Relaxed structures: Sc2CSe

Films of Sc2CSe with (11-20) faces were cut to different thicknesses. Each has the bulk's composition, and bare surfaces. Indices refer to the conventional cell of the ordered crystal (R3m). The in-plane lattice was held at the bulk's, and all atoms relaxed.

Sc2CSe (R3m), relaxed in HSE06 (VASP):
{"group": "R3m", "cell": {"a": 3.786, "c": 20.542}, "sites": [["C", "3a", 0, 0, 0.3777], ["Sc", "3a", 0, 0, 0.0152], ["Sc", "3a", 0, 0, 0.4777], ["Se", "3a", 0, 0, 0.8795]]}

Sc2CSe (R3m), relaxed in PBEsol (GPAW):
{"group": "R3m", "cell": {"a": 3.733, "c": 20.414}, "sites": [["C", "3a", 0, 0, 0.3771], ["Sc", "3a", 0, 0, 0.0146], ["Sc", "3a", 0, 0, 0.4778], ["Se", "3a", 0, 0, 0.8806]]}

Sc2CSe (R3m), relaxed in r2SCAN (VASP):
{"group": "R3m", "cell": {"a": 3.795, "c": 20.534}, "sites": [["C", "3a", 0, 0, 0.6224], ["Sc", "3a", 0, 0, 0.5219], ["Sc", "3a", 0, 0, 0.9853], ["Se", "3a", 0, 0, 0.1204]]}

Sc2CSe (R3m), relaxed in LDA (SIESTA):
{"group": "R3m", "cell": {"a": 3.71, "c": 20.22}, "sites": [["C", "3a", 0, 0, 0.3769], ["Sc", "3a", 0, 0, 0.0144], ["Sc", "3a", 0, 0, 0.478], ["Se", "3a", 0, 0, 0.8807]]}

The (11-20) surface of Sc2CSe (R3m), 5.6 Å film, relaxed in HSE06 (VASP):
12
Lattice="7.1871 -0.0168 0 -1.9798 6.2517 0 0 0 16.7387" pbc="T T F"
Se 3.4 2.504 6.213
Sc 1.508 6.16 6.362
Sc 6.053 3.143 6.759
C -0.087 5.042 6.882
C -0.158 2.23 8.369
Sc 1.378 3.667 8.369
Se 3.21 5.647 8.369
Sc -1.188 6.238 8.369
C -0.087 5.042 9.857
Sc 6.053 3.143 9.979
Sc 1.508 6.16 10.377
Se 3.4 2.504 10.526

The (11-20) surface of Sc2CSe (R3m), 5.6 Å film, relaxed in PBEsol (GPAW):
12
Lattice="7.1378 -0.0003 0 -1.9521 6.164 0 0 0 16.7387" pbc="T T F"
Se 3.302 2.461 6.305
Sc 1.574 6.055 6.374
Sc 5.969 3.147 6.78
C -0.043 4.974 6.906
Sc 0.843 0.038 8.369
C -0.199 2.213 8.369
Sc 1.367 3.614 8.369
Se 3.276 5.548 8.369
C -0.043 4.974 9.832
Sc 5.969 3.147 9.959
Se 3.302 2.461 10.434
Sc 1.574 6.055 10.365

The (11-20) surface of Sc2CSe (R3m), 5.6 Å film, relaxed in r2SCAN (VASP):
12
Lattice="7.1861 -0.0224 0 -1.9844 6.2661 0 0 0 16.7387" pbc="T T F"
Se 3.369 2.502 6.252
Sc 1.519 6.167 6.356
Sc 6.045 3.149 6.753
C -0.091 5.054 6.882
Sc 0.787 -0.001 8.369
C -0.16 2.237 8.369
Sc 1.398 3.658 8.369
Se 3.221 5.663 8.369
C -0.091 5.054 9.857
Sc 6.045 3.149 9.986
Sc 1.519 6.167 10.383
Se 3.369 2.502 10.486

The (11-20) surface of Sc2CSe (R3m), 5.6 Å film, relaxed in LDA (SIESTA):
12
Lattice="7.07 -0.0082 0 -1.9404 6.1271 0 0 0 16.7387" pbc="T T F"
Se 3.106 2.275 6.344
Sc 1.719 5.928 6.387
Sc 5.656 3.354 6.871
C 0.058 4.986 6.931
Sc 1.068 0.185 8.369
C -0.446 2.336 8.369
Sc 1.214 3.592 8.369
Se 3.671 5.173 8.369
C 0.058 4.986 9.807
Sc 5.656 3.354 9.868
Se 3.106 2.275 10.395
Sc 1.719 5.928 10.351
